Relaxed structures from a DFT study of Ca on Si's site in GeSi (F-43m); ordered model, Ca relaxed off the site

They can include metastable forms, forms that only their symmetry keeps from distorting, and reference structures, such as a clean host or a free molecule. Many lattices were held, and may come from another functional.

A supercell with the defect (1 Ca, 32 Ge and 31 Si atoms, charge -2), relaxed in r2SCAN:
64
Lattice="0 11.1066 0 -11.1066 0 0 0 0 11.1066" pbc="T T T"
Ge -11.061 0.047 0.045
Ge -5.574 0.004 0.001
Ge -8.378 2.73 0.044
Ge -5.546 5.573 0.005
Ge -8.335 8.349 0.001
Ge -2.797 8.322 0.005
Si -6.939 4.15 1.32
Si -1.438 4.214 1.329
Si -1.374 9.714 1.32
Si -4.172 1.39 1.388
Si -9.721 6.947 1.388
Si -4.222 6.998 1.379
Si -6.978 9.753 1.42
Ca -10.282 1.952 1.948
Ge -8.379 0.047 2.727
Ge -8.297 5.549 2.744
Ge -2.83 5.606 2.733
Ge -2.774 11.073 2.744
Ge -5.579 2.775 2.772
Ge -5.589 8.364 2.777
Ge 0.001 8.354 2.772
Ge -0.817 3.593 3.591
Si -6.939 1.323 4.147
Si -4.159 4.151 4.148
Si -1.375 6.934 4.148
Si -9.654 9.714 4.147
Si -1.438 1.331 4.211
Si -9.662 4.213 4.211
Si -6.945 6.945 4.167
Si -4.169 9.721 4.167
Ge -8.297 2.746 5.547
Ge -5.549 5.542 5.539
Ge -2.767 8.325 5.539
Ge -11.077 11.073 5.547
Ge -5.546 0.008 5.57
Ge -2.83 2.736 5.603
Ge -11.066 5.606 5.603
Ge -8.338 8.322 5.57
Si -9.722 1.39 6.945
Si -6.945 4.17 6.942
Si -1.375 4.151 6.931
Si -4.163 6.939 6.936
Si -6.947 9.723 6.941
Si -1.394 9.721 6.942
Si -4.221 1.382 6.995
Si -9.713 6.997 6.995
Ge -8.335 0.004 8.347
Ge -2.797 0.008 8.319
Ge -2.767 5.542 8.322
Ge -8.338 5.573 8.319
Ge -5.557 8.332 8.33
Ge -5.588 2.78 8.361
Ge 0.001 2.775 8.352
Ge -0.004 8.364 8.361
Si -1.374 1.323 9.712
Si -9.654 4.15 9.712
Si -4.169 4.17 9.719
Si -6.947 6.944 9.72
Si -1.394 6.945 9.719
Si -4.168 9.723 9.72
Si -6.978 1.423 9.75
Si -9.754 9.753 9.75
Ge -2.774 2.746 11.07
Ge -11.077 5.549 11.07

A supercell with the defect (1 Ca, 108 Ge and 107 Si atoms, charge -2), relaxed in r2SCAN:
216
Lattice="0 16.6599 0 -16.6599 0 0 0 0 16.6599" pbc="T T T"
Ge -16.614 0.023 0.022
Ge -11.126 0.002 0.002
Ge -13.906 2.732 0.022
Ge -8.332 2.774 -0.001
Ge -11.081 5.569 0.004
Ge -8.323 8.338 -0.002
Ge -16.657 11.11 -0.001
Ge -11.107 11.11 -0.001
Ge -5.561 11.1 -0.002
Ge -13.885 13.903 0.002
Ge -8.333 13.885 -0.001
Ge -2.792 13.859 0.004
Si -12.483 4.15 1.318
Si -1.434 4.21 1.328
Si -1.374 15.259 1.318
Si -9.728 1.386 1.387
Si -4.158 1.387 1.388
Si -6.941 4.163 1.385
Si -15.271 6.934 1.388
Si -9.703 6.954 1.385
Si -4.219 6.995 1.366
Si -12.495 9.717 1.387
Si -6.958 9.734 1.387
Si -1.387 9.717 1.385
Si -15.27 12.504 1.387
Si -9.721 12.497 1.392
Si -4.179 12.479 1.385
Si -12.508 15.284 1.417
Si -6.941 15.271 1.387
Ca -15.815 1.931 1.932
Ge -13.906 0.023 2.731
Ge -13.845 5.543 2.742
Ge -2.826 5.604 2.728
Ge -2.766 16.622 2.742
Ge -8.332 0 2.773
Ge -11.13 2.769 2.769
Ge -5.551 2.777 2.776
Ge -8.33 5.551 2.775
Ge -11.101 8.333 2.776
Ge 0.001 8.328 2.776
Ge -5.582 8.359 2.775
Ge -13.882 11.11 2.773
Ge -8.337 11.114 2.775
Ge -2.774 11.107 2.775
Ge -16.652 13.907 2.769
Ge -11.109 13.886 2.766
Ge -5.556 13.878 2.776
Ge -0.806 3.583 3.582
Si -12.483 1.317 4.151
Si -1.434 1.327 4.21
Si -6.941 1.384 4.163
Si -15.211 4.21 4.21
Si -9.726 4.151 4.151
Si -4.147 4.157 4.157
Si -12.492 6.939 4.158
Si -6.94 6.938 4.163
Si -1.381 6.923 4.157
Si -15.268 9.717 4.163
Si -9.715 9.719 4.166
Si -4.162 9.716 4.163
Si -12.491 12.494 4.166
Si -6.943 12.491 4.166
Si -1.375 12.502 4.151
Si -15.201 15.259 4.151
Si -9.718 15.267 4.166
Si -4.163 15.268 4.158
Ge -13.845 2.742 5.542
Ge -11.104 5.547 5.546
Ge -5.545 5.544 5.543
Ge -2.766 8.322 5.543
Ge -2.77 13.881 5.546
Ge -16.625 16.622 5.542
Ge -11.081 0.005 5.569
Ge -2.826 2.729 5.603
Ge -8.33 2.775 5.551
Ge -16.611 5.604 5.603
Ge -13.872 8.336 5.554
Ge -8.328 8.326 5.551
Ge -16.658 11.107 5.551
Ge -11.101 11.108 5.551
Ge -5.549 11.105 5.551
Ge -13.888 13.859 5.569
Ge -8.331 13.879 5.551
Ge -5.559 16.649 5.554
Si -15.271 1.387 6.935
Si -12.492 4.158 6.939
Si -6.94 4.163 6.938
Si -1.381 4.157 6.924
Si -9.719 6.938 6.939
Si -4.158 6.934 6.934
Si -12.488 9.722 6.94
Si -6.939 9.715 6.94
Si -1.387 9.716 6.938
Si -9.718 12.494 6.942
Si -4.162 12.495 6.939
Si -12.49 15.266 6.935
Si -6.946 15.264 6.94
Si -1.382 15.268 6.939
Si -9.703 1.384 6.955
Si -4.219 1.366 6.996
Si -15.25 6.995 6.996
Si -15.268 12.479 6.955
Ge -8.323 -0.001 8.337
Ge -11.101 2.777 8.332
Ge 0.001 2.777 8.328
Ge -2.766 5.544 8.321
Ge -13.872 5.555 8.336
Ge -8.328 5.552 8.326
Ge -11.105 8.328 8.328
Ge -5.547 8.324 8.324
Ge -13.882 11.1 8.337
Ge -8.328 11.105 8.328
Ge -2.775 11.105 8.326
Ge -11.107 13.884 8.331
Ge -5.551 13.882 8.328
Ge 0.001 13.878 8.332
Ge -2.777 16.649 8.336
Ge -13.88 16.658 8.323
Ge -5.582 2.776 8.358
Ge 0.001 8.359 8.358
Si -12.495 1.387 9.718
Si -6.958 1.386 9.735
Si -1.387 1.384 9.717
Si -15.268 4.163 9.717
Si -9.715 4.165 9.719
Si -4.162 4.163 9.717
Si -12.488 6.94 9.723
Si -6.939 6.939 9.715
Si -1.387 6.938 9.717
Si -15.27 9.734 9.735
Si -9.718 9.717 9.718
Si -4.163 9.715 9.715
Si -12.495 12.495 9.72
Si -6.941 12.494 9.718
Si -1.389 12.491 9.719
Si -15.271 15.271 9.718
Si -9.719 15.271 9.72
Si -4.164 15.264 9.723
Ge -16.657 0 11.109
Ge -11.107 -0.001 11.109
Ge -5.561 -0.001 11.1
Ge -13.882 2.774 11.109
Ge -8.337 2.775 11.114
Ge -2.774 2.775 11.107
Ge -16.658 5.551 11.107
Ge -11.101 5.552 11.108
Ge -5.549 5.552 11.104
Ge -13.882 8.338 11.1
Ge -8.328 8.329 11.105
Ge -2.775 8.326 11.104
Ge -16.658 11.114 11.114
Ge -11.106 11.107 11.107
Ge -5.551 11.105 11.105
Ge -13.882 13.885 11.109
Ge -8.33 13.883 11.107
Ge -2.775 13.879 11.108
Si -15.27 1.386 12.505
Si -9.721 1.391 12.498
Si -4.179 1.384 12.48
Si -12.491 4.165 12.495
Si -6.943 4.165 12.492
Si -1.375 4.151 12.503
Si -9.718 6.942 12.495
Si -4.162 6.938 12.496
Si -15.268 6.954 12.48
Si -12.495 9.719 12.496
Si -6.941 9.717 12.494
Si -1.389 9.719 12.492
Si -15.275 12.497 12.498
Si -9.72 12.496 12.497
Si -4.166 12.494 12.495
Si -12.502 15.278 12.504
Si -6.944 15.271 12.496
Si -1.389 15.267 12.495
Ge -13.885 0.002 13.903
Ge -8.333 -0.001 13.884
Ge -2.792 0.005 13.858
Ge -16.652 2.769 13.907
Ge -11.109 2.766 13.885
Ge -5.556 2.777 13.877
Ge -2.77 5.547 13.88
Ge -13.888 5.569 13.858
Ge -8.331 5.552 13.878
Ge -11.107 8.332 13.883
Ge -5.551 8.328 13.882
Ge 0.001 8.333 13.877
Ge -13.882 11.11 13.884
Ge -8.33 11.107 13.882
Ge -2.775 11.108 13.878
Ge -16.649 13.886 13.885
Ge -11.108 13.886 13.885
Ge -5.554 13.884 13.883
Si -1.374 1.317 15.26
Si -12.508 1.417 15.285
Si -6.941 1.387 15.272
Si -15.201 4.15 15.26
Si -9.718 4.165 15.267
Si -4.163 4.158 15.268
Si -12.49 6.934 15.267
Si -6.946 6.94 15.265
Si -1.382 6.939 15.268
Si -15.271 9.717 15.272
Si -9.719 9.719 15.271
Si -4.164 9.722 15.265
Si -12.502 12.503 15.279
Si -6.944 12.495 15.271
Si -1.389 12.494 15.267
Si -15.3 15.284 15.285
Si -9.727 15.278 15.279
Si -4.158 15.266 15.267
Ge -2.766 2.742 16.621
Ge -16.625 5.543 16.621
Ge -5.559 5.555 16.649
Ge -2.777 8.336 16.649
Ge -13.88 8.324 16.657
Ge -5.546 16.658 16.657

A supercell with the defect (1 Ca, 32 Ge and 31 Si atoms, charge -2), relaxed in HSE06 with r2SCAN's correction to the forces for the k-mesh:
64
Lattice="0 11.0927 0 -11.0927 0 0 0 0 11.0927" pbc="T T T"
Ge -11.032 0.045 0.046
Ge -8.36 2.712 0.041
Si -6.921 4.134 1.312
Si -1.432 4.205 1.322
Si -1.364 9.692 1.312
Si -4.158 1.379 1.381
Si -9.701 6.93 1.381
Si -4.213 6.984 1.372
Si -6.963 9.735 1.412
Ca -10.271 1.96 1.951
Ge -8.366 0.046 2.712
Ge -8.276 5.534 2.732
Ge -2.821 5.596 2.721
Ge -2.76 11.05 2.733
Ge -5.562 2.763 2.762
Ge -11.082 8.336 2.763
Ge -5.576 8.35 2.769
Ge -0.822 3.596 3.595
Si -6.922 1.31 4.136
Si -4.14 4.133 4.136
Si -1.364 6.913 4.137
Si -9.632 9.692 4.137
Si -1.428 1.319 4.201
Si -9.641 4.204 4.205
Si -6.928 6.924 4.156
Si -4.154 9.701 4.157
Ge -8.277 2.734 5.533
Ge -5.529 5.526 5.523
Ge -2.752 8.305 5.525
Ge -11.052 11.05 5.533
Ge -5.529 0 5.557
Ge -2.819 2.719 5.592
Ge -11.041 5.595 5.594
Ge -8.317 8.302 5.556
Si -9.701 1.379 6.931
Si -1.363 4.133 6.913
Si -6.928 4.156 6.926
Si -4.148 6.92 6.922
Si -6.929 9.7 6.927
Si -1.384 9.701 6.927
Si -4.211 1.371 6.985
Si -9.692 6.984 6.986
Ge -2.784 0 8.303
Ge -11.082 2.763 8.335
Ge -5.573 2.771 8.346
Ge -2.75 5.525 8.302
Ge -8.317 5.558 8.302
Ge -11.09 8.35 8.348
Ge -5.539 8.313 8.312
Ge -8.314 11.088 8.329
Si -1.363 1.31 9.695
Si -6.959 1.409 9.732
Si -9.632 4.134 9.694
Si -4.153 4.156 9.701
Si -6.929 6.926 9.703
Si -1.383 6.924 9.701
Si -9.732 9.734 9.735
Si -4.154 9.7 9.702
Ge -11.052 5.534 11.05
Ge -2.76 2.734 11.05
Ge -5.529 5.558 11.091
Ge -8.314 8.331 11.087
Ge -2.783 8.302 11.09
Ge -5.556 11.088 11.086

A supercell with the defect (1 Ca, 32 Ge and 31 Si atoms, charge -2), relaxed in PBEsol with r2SCAN's correction to the forces for the k-mesh:
64
Lattice="0 11.1205 0 -11.1205 0 0 0 0 11.1205" pbc="T T T"
Ge -5.545 5.563 -0.001
Ge -2.782 8.326 -0.001
Ge -11.001 0.078 0.077
Ge -8.417 2.662 0.077
Si -6.95 4.125 1.306
Si -1.429 4.208 1.326
Si -1.346 9.729 1.306
Si -4.167 1.383 1.384
Si -9.725 6.946 1.384
Si -4.233 7.012 1.371
Si -6.983 9.762 1.408
Ca -10.347 2.006 2.007
Ge -8.417 0.078 2.661
Ge -8.295 5.541 2.733
Ge -2.834 5.616 2.72
Ge -2.759 11.076 2.733
Ge -5.578 2.77 2.769
Ge -11.109 8.36 2.769
Ge -5.597 8.378 2.782
Ge -0.865 3.646 3.645
Si -6.95 1.305 4.126
Si -4.147 4.143 4.144
Si -1.364 6.926 4.144
Si -9.646 9.729 4.126
Si -1.429 1.325 4.21
Si -9.666 4.208 4.21
Si -6.947 6.937 4.166
Si -4.158 9.726 4.166
Ge -8.295 2.734 5.539
Ge -5.541 5.537 5.536
Ge -2.756 8.322 5.536
Ge -11.073 11.076 5.539
Ge -5.545 0 5.562
Ge -2.834 2.721 5.614
Ge -11.06 5.616 5.614
Ge -8.339 8.326 5.562
Si -9.725 1.383 6.947
Si -1.364 4.143 6.928
Si -6.947 4.164 6.938
Si -4.157 6.936 6.937
Si -6.942 9.721 6.937
Si -1.385 9.726 6.938
Si -4.233 1.37 7.013
Si -9.712 7.012 7.013
Ge -2.782 0 8.325
Ge -2.756 5.537 8.321
Ge -8.339 5.563 8.325
Ge -5.551 8.332 8.331
Ge -8.331 11.112 8.343
Ge -11.109 2.77 8.358
Ge -5.597 2.783 8.377
Ge -0.001 8.378 8.377
Si -1.346 1.305 9.73
Si -9.646 4.125 9.73
Si -4.158 4.164 9.727
Si -6.942 6.936 9.722
Si -1.385 6.937 9.727
Si -4.157 9.721 9.722
Si -6.983 1.406 9.763
Si -9.748 9.762 9.763
Ge -2.759 2.734 11.075
Ge -11.073 5.541 11.075
Ge -8.331 8.344 11.111
Ge -5.563 11.112 11.111
